Computed properties of Ga6AlInAs7Sb (Cm)

This crystal was modelled from Ga6Al2As7Sb (Cm; itself made from GaAs by substitution) by replacing 50% of the Al by In in an ordered pattern.

Method
HSE06: hybrid DFT (VASP), gave the structure
G0W0@r2SCAN: many-body GW (VASP), at the HSE06 geometry

Computing times, on virtual CPUs of a shared Intel Xeon server
Method | k-points | One run
HSE06 (VASP) | 2×2×2 | not given
r2SCAN (VASP) | 4×4×4 | not given
MS2 (GPAW) | 4×4×4 | 4.9 min on 8 CPUs
TASK (GPAW) | 4×4×4 | 3.7 min on 6 CPUs
r2SCANh (VASP) | 2×2×2 | not given
G0W0@r2SCAN (VASP) | 2×2×2 | not given
evGW0@r2SCAN (VASP) | 2×2×2 | not given
One run is the wall time to compute the 16-atom cell from scratch, at fixed geometry with those k-points, plus any analysis of its bands, orbitals and charges, which differs between methods. Semilocal runs correct the energies, forces and stresses of HSE06 (VASP) for a coarse k-mesh, and a single run's time leaves them out.

The G0W0@r2SCAN gap is rough, as its basis and k-mesh aren't fully converged. Spin-orbit coupling is left out of the properties listed below, though the crystal holds Sb. The HSE06 k-mesh is coarse, which can put its gap about 0.1 eV off.

Structure
data_Ga6AlInAs7Sb
_symmetry_space_group_name_H-M 'Cm'
_symmetry_Int_Tables_number 8
_cell_length_a 13.428
_cell_length_b 8.171
_cell_length_c 7.072
_cell_angle_alpha 90
_cell_angle_beta 90.03
_cell_angle_gamma 90
loop_
_atom_site_label
_atom_site_fract_x
_atom_site_fract_y
_atom_site_fract_z
In1 0.2592 0 0.3377
Al1 0.5037 0 0.6657
Ga1 0.4989 0.2399 0.1567
Ga2 0.2484 0.2503 0.8334
Ga3 0.9924 0 0.6858
Ga4 0.7514 0 0.3308
As1 0.3154 0.2605 0.1565
As2 0.063 0.2512 0.8311
As3 0.3197 0 0.6885
As4 0.8076 0 0.6672
As5 0.5631 0 0.3314
Sb1 0.0555 0 0.3377

Properties
Property | HSE06 | G0W0@r2SCAN
Band gap (eV) | 1.02 | 1.11
Formation energy (eV/atom) | −0.419 | n/a
Volume per atom (Å³) | 24.25 | n/a

In HSE06 the gap is direct; the conduction edge is mainly Ga s and As s. The self-consistent evGW0@r2SCAN in the program VASP gives a band gap of 1.16 eV. AM05 in the program VASP disagrees on the band gap, giving 0.21 eV. PBEsol in the program GPAW disagrees on the band gap, giving 0.21 eV.

Stability
At 0 K, the machine-learned potential PET-OMAD-S finds no imaginary vibration at the zone centre.